Relaxed structures: Nd2CuO4

A uniaxial stress strained Nd2CuO4 along [001]. Positive strain is tensile. The atoms and the rest of the lattice relaxed, so that the only stress is the imposed one.

Nd2CuO4 (I4/mmm), -1.5% uniaxial strain along [001], spin-polarized, relaxed in LDA (VASP):
{"group": "I4/mmm", "cell": {"a": 3.865, "c": 11.427}, "sites": [["Cu", "2a", 0, 0, 0], ["Nd", "4e", 0, 0, 0.3549], ["O", "4c", 0, 0.5, 0], ["O", "4d", 0, 0.5, 0.25]]}

Nd2CuO4 (I4/mmm), -0.75% uniaxial strain along [001], spin-polarized, relaxed in LDA (VASP):
{"group": "I4/mmm", "cell": {"a": 3.86, "c": 11.514}, "sites": [["Cu", "2a", 0, 0, 0], ["Nd", "4e", 0, 0, 0.3548], ["O", "4c", 0, 0.5, 0], ["O", "4d", 0, 0.5, 0.25]]}

Nd2CuO4 (I4/mmm), +0.75% uniaxial strain along [001], spin-polarized, relaxed in LDA (VASP):
{"group": "I4/mmm", "cell": {"a": 3.851, "c": 11.688}, "sites": [["Cu", "2a", 0, 0, 0], ["Nd", "4e", 0, 0, 0.3547], ["O", "4c", 0, 0.5, 0], ["O", "4d", 0, 0.5, 0.25]]}

Nd2CuO4 (I4/mmm), +1.5% uniaxial strain along [001], spin-polarized, relaxed in LDA (VASP):
{"group": "I4/mmm", "cell": {"a": 3.846, "c": 11.775}, "sites": [["Cu", "2a", 0, 0, 0], ["Nd", "4e", 0, 0, 0.3546], ["O", "4c", 0, 0.5, 0], ["O", "4d", 0, 0.5, 0.25]]}

Nd2CuO4 (I4/mmm), +1.5% uniaxial strain along [001], other dimensions held, spin-polarized, relaxed in LDA (VASP):
{"group": "I4/mmm", "cell": {"a": 3.855, "c": 11.775}, "sites": [["Cu", "2a", 0, 0, 0], ["Nd", "4e", 0, 0, 0.3544], ["O", "4c", 0, 0.5, 0], ["O", "4d", 0, 0.5, 0.25]]}
